Computed properties of Ta2Nb2Ru (I4/mmm)

The starting structure is a calculated one from the Alexandria database (agm005854912).

We optimised the atoms and lattice with plane-wave r2SCAN in our DFT code, keeping the symmetry. We then ran the hybrid HSE06 (our DFT code) on the result. For comparison we relaxed it with PBEsol (our DFT code) and the machine-learned potential SevenNet-l3i5.

Computing times, on virtual CPUs of a shared AMD EPYC server
Method | k-points | One run
r2SCAN (our DFT code) | 12×12×12 | 58 s on 1 CPU
r2SCAN (VASP) | 12×12×12 | not given
PBEsol (our DFT code) | 12×12×12 | 39 s on 1 CPU
r2SCAN+rVV10 (our DFT code) | 12×12×12 | 53 s on 1 CPU
HSE06 (our DFT code) | 11×11×11 | 35 s on 12 CPUs
SevenNet-l3i5 | n/a | under 1 s on 1 CPU
One run is the wall time to compute the 5-atom cell from scratch, at fixed geometry with those k-points, plus any analysis of its bands, orbitals and charges, which differs between methods.

HSE06 tends to make a metal's bands too wide and its moments too large, so a GGA is often nearer to measurement. The density of states is a broadened average over interpolated bands, and can be 20% or more from the value at the Fermi level itself.

Formation energy (eV/atom): r2SCAN gives −0.254, PBEsol gives −0.222, SevenNet-l3i5 gives −0.215
Volume per atom (Å³): r2SCAN gives 16.97, PBEsol gives 16.63, SevenNet-l3i5 gives 17.30
Bulk modulus (GPa): PBEsol gives 225, SevenNet-l3i5 gives 225
Density of states at E_F (states/eV per atom): r2SCAN gives 0.57, HSE06 gives 0.47, PBEsol gives 0.61
Shear modulus (GPa): PBEsol gives 83, SevenNet-l3i5 gives 30
Debye temperature from elasticity (K): PBEsol gives 332, SevenNet-l3i5 gives 204
Highest phonon at Γ (cm⁻¹): PBEsol gives 255, SevenNet-l3i5 gives 190

It has no band gap in r2SCAN, and the states at the Fermi level are mainly Nb d and Ta d. It has none in HSE06 either.

At 0 K, PBEsol finds no imaginary vibration at the zone centre.

The crystal is tetragonal (I4/mmm). Its primitive cell in JSON:
{"lattice_angstrom": [[0.0, 3.2174, 0.0], [3.2174, 0.0, 0.0], [1.6087, 1.6087, -8.1979]], "species": ["Nb", "Nb", "Ru", "Ta", "Ta"], "fractional": [[0.2004, 0.2004, 0.5992], [0.7996, 0.7996, 0.4008], [0.0, 0.0, 0.0], [0.4035, 0.4035, 0.193], [0.5965, 0.5965, 0.807]]}